Relaxed structures: C7H8O2S

In C7H8O2S, every S atom was replaced by Se or Te. Each began in the structure of C7H8O2S, and the atoms and the lattice relaxed within its symmetry.

C7H8O2S (P-1), relaxed in HSE06+D3 (VASP):
{"group": "P-1", "cell": {"a": 7.53, "b": 7.729, "c": 7.891, "alpha": 62.08, "beta": 64.15, "gamma": 89.04}, "sites": [["C", "2i", 0.1375, 0.2846, 0.0849], ["C", "2i", 0.2531, 0.7331, 0.1916], ["C", "2i", 0.2692, 0.1966, 0.5558], ["C", "2i", 0.4331, 0.2571, 0.8276], ["C", "2i", 0.4499, 0.7313, 0.0759], ["C", "2i", 0.4537, 0.7527, 0.3605], ["C", "2i", 0.4891, 0.23, 0.4942], ["H", "2i", 0.0177, 0.7122, 0.8841], ["H", "2i", 0.1332, 0.7285, 0.1525], ["H", "2i", 0.1354, 0.1588, 0.2293], ["H", "2i", 0.1753, 0.0835, 0.7284], ["H", "2i", 0.2136, 0.4265, 0.0476], ["H", "2i", 0.2212, 0.3372, 0.5295], ["H", "2i", 0.2488, 0.15, 0.4539], ["H", "2i", 0.4949, 0.2744, 0.0722], ["O", "2i", 0.2358, 0.2569, 0.902], ["O", "2i", 0.3805, 0.7581, 0.6764], ["S", "2i", 0.206, 0.745, 0.4155]]}

C7H8O2S (P-1), relaxed in rVV10 (our DFT code):
{"group": "P-1", "cell": {"a": 7.458, "b": 7.573, "c": 7.864, "alpha": 61.7, "beta": 64.33, "gamma": 89.06}, "sites": [["C", "2i", 0.1341, 0.2875, 0.0876], ["C", "2i", 0.2481, 0.7351, 0.1896], ["C", "2i", 0.264, 0.1943, 0.5557], ["C", "2i", 0.4333, 0.2573, 0.8273], ["C", "2i", 0.448, 0.7323, 0.0744], ["C", "2i", 0.4528, 0.7527, 0.3632], ["C", "2i", 0.4884, 0.2294, 0.4915], ["H", "2i", 0.0239, 0.7104, 0.8797], ["H", "2i", 0.1263, 0.731, 0.1499], ["H", "2i", 0.1347, 0.1577, 0.2325], ["H", "2i", 0.1693, 0.0779, 0.7311], ["H", "2i", 0.2134, 0.4343, 0.0462], ["H", "2i", 0.2147, 0.3389, 0.528], ["H", "2i", 0.2418, 0.1451, 0.4544], ["H", "2i", 0.4964, 0.273, 0.0753], ["O", "2i", 0.2323, 0.2584, 0.901], ["O", "2i", 0.38, 0.7582, 0.6823], ["S", "2i", 0.1985, 0.7461, 0.4191]]}

C7H8O2S (P-1), relaxed in r2SCAN+D3(BJ) (our DFT code):
{"group": "P-1", "cell": {"a": 7.468, "b": 7.57, "c": 7.85, "alpha": 61.79, "beta": 64.0, "gamma": 89.18}, "sites": [["C", "2i", 0.1358, 0.2882, 0.0859], ["C", "2i", 0.251, 0.7351, 0.1897], ["C", "2i", 0.2661, 0.1946, 0.5568], ["C", "2i", 0.4328, 0.2591, 0.8268], ["C", "2i", 0.45, 0.731, 0.0749], ["C", "2i", 0.4529, 0.7519, 0.3629], ["C", "2i", 0.4893, 0.2292, 0.4923], ["H", "2i", 0.0203, 0.7068, 0.8828], ["H", "2i", 0.1305, 0.7315, 0.1498], ["H", "2i", 0.1326, 0.1569, 0.2308], ["H", "2i", 0.171, 0.079, 0.7319], ["H", "2i", 0.2161, 0.432, 0.0478], ["H", "2i", 0.2183, 0.3385, 0.5294], ["H", "2i", 0.2445, 0.1462, 0.4557], ["H", "2i", 0.4939, 0.2748, 0.0742], ["O", "2i", 0.2343, 0.2617, 0.8993], ["O", "2i", 0.3798, 0.7602, 0.6792], ["S", "2i", 0.2015, 0.7468, 0.4173]]}

C7H8O2Se (P-1), relaxed in HSE06+D3 (VASP):
{"group": "P-1", "cell": {"a": 7.7, "b": 7.79, "c": 7.952, "alpha": 62.2, "beta": 63.9, "gamma": 89.26}, "sites": [["C", "2i", 0.1411, 0.2877, 0.073], ["C", "2i", 0.2623, 0.7336, 0.1801], ["C", "2i", 0.274, 0.1975, 0.5507], ["C", "2i", 0.434, 0.2569, 0.8214], ["C", "2i", 0.4561, 0.7534, 0.3645], ["C", "2i", 0.4566, 0.732, 0.077], ["C", "2i", 0.4893, 0.2298, 0.4909], ["H", "2i", 0.0102, 0.7102, 0.8991], ["H", "2i", 0.136, 0.1645, 0.219], ["H", "2i", 0.1542, 0.7294, 0.1293], ["H", "2i", 0.1808, 0.0816, 0.7211], ["H", "2i", 0.2147, 0.4301, 0.0341], ["H", "2i", 0.2265, 0.3356, 0.5299], ["H", "2i", 0.2557, 0.156, 0.4454], ["H", "2i", 0.4807, 0.2739, 0.0709], ["O", "2i", 0.2406, 0.2571, 0.8937], ["O", "2i", 0.3817, 0.7589, 0.6786], ["Se", "2i", 0.1918, 0.7455, 0.4272]]}

C7H8O2Se (P-1), relaxed in rVV10 (our DFT code):
{"group": "P-1", "cell": {"a": 7.594, "b": 7.638, "c": 7.919, "alpha": 63.93, "beta": 62.53, "gamma": 89.6}, "sites": [["C", "2i", 0.1971, 0.2684, 0.5487], ["C", "2i", 0.23, 0.4879, 0.4872], ["C", "2i", 0.2469, 0.5434, 0.6325], ["C", "2i", 0.258, 0.4327, 0.821], ["C", "2i", 0.2639, 0.7401, 0.8232], ["C", "2i", 0.2683, 0.5431, 0.9246], ["C", "2i", 0.2926, 0.1361, 0.0756], ["H", "2i", 0.0755, 0.1743, 0.7198], ["H", "2i", 0.1569, 0.2491, 0.4407], ["H", "2i", 0.1665, 0.1337, 0.221], ["H", "2i", 0.2665, 0.8491, 0.8758], ["H", "2i", 0.275, 0.4795, 0.0737], ["H", "2i", 0.293, 0.9819, 0.1058], ["H", "2i", 0.3381, 0.2193, 0.5321], ["H", "2i", 0.4402, 0.2129, 0.0336], ["O", "2i", 0.2409, 0.6183, 0.3149], ["O", "2i", 0.2594, 0.2355, 0.8928], ["Se", "2i", 0.2521, 0.8145, 0.5697]]}

C7H8O2Se (P-1), relaxed in r2SCAN+D3(BJ) (our DFT code):
{"group": "P-1", "cell": {"a": 7.613, "b": 7.636, "c": 7.907, "alpha": 63.66, "beta": 62.25, "gamma": 89.49}, "sites": [["C", "2i", 0.1972, 0.2704, 0.5513], ["C", "2i", 0.2295, 0.4889, 0.4893], ["C", "2i", 0.2473, 0.5439, 0.6339], ["C", "2i", 0.2589, 0.4327, 0.8217], ["C", "2i", 0.264, 0.7388, 0.8224], ["C", "2i", 0.2684, 0.5424, 0.9249], ["C", "2i", 0.2922, 0.1385, 0.0753], ["H", "2i", 0.0783, 0.1756, 0.7234], ["H", "2i", 0.1553, 0.2512, 0.4455], ["H", "2i", 0.1641, 0.1323, 0.2213], ["H", "2i", 0.2666, 0.8473, 0.8742], ["H", "2i", 0.2746, 0.4789, 0.0738], ["H", "2i", 0.2964, 0.9861, 0.1038], ["H", "2i", 0.3385, 0.2234, 0.5311], ["H", "2i", 0.4365, 0.2166, 0.036], ["O", "2i", 0.2392, 0.6187, 0.319], ["O", "2i", 0.2619, 0.2379, 0.8926], ["Se", "2i", 0.2522, 0.8114, 0.572]]}

C7H8O2Te (P-1), relaxed in rVV10 (our DFT code):
{"group": "P-1", "cell": {"a": 7.781, "b": 7.981, "c": 8.012, "alpha": 116.1, "beta": 90.08, "gamma": 118.02}, "sites": [["C", "2i", 0.194, 0.4653, 0.284], ["C", "2i", 0.2278, 0.5181, 0.4913], ["C", "2i", 0.2459, 0.3705, 0.5373], ["C", "2i", 0.2565, 0.185, 0.4258], ["C", "2i", 0.2699, 0.0716, 0.5193], ["C", "2i", 0.2703, 0.1534, 0.7093], ["C", "2i", 0.2915, 0.9448, 0.1332], ["H", "2i", 0.0755, 0.2935, 0.1886], ["H", "2i", 0.1526, 0.5735, 0.2708], ["H", "2i", 0.1703, 0.7926, 0.1233], ["H", "2i", 0.2752, 0.0789, 0.7932], ["H", "2i", 0.2771, 0.9245, 0.4437], ["H", "2i", 0.2893, 0.9237, 0.9885], ["H", "2i", 0.3331, 0.4885, 0.2383], ["H", "2i", 0.4394, 0.9893, 0.2038], ["O", "2i", 0.2392, 0.6874, 0.6216], ["O", "2i", 0.2553, 0.1211, 0.2377], ["Te", "2i", 0.2599, 0.4373, 0.8223]]}
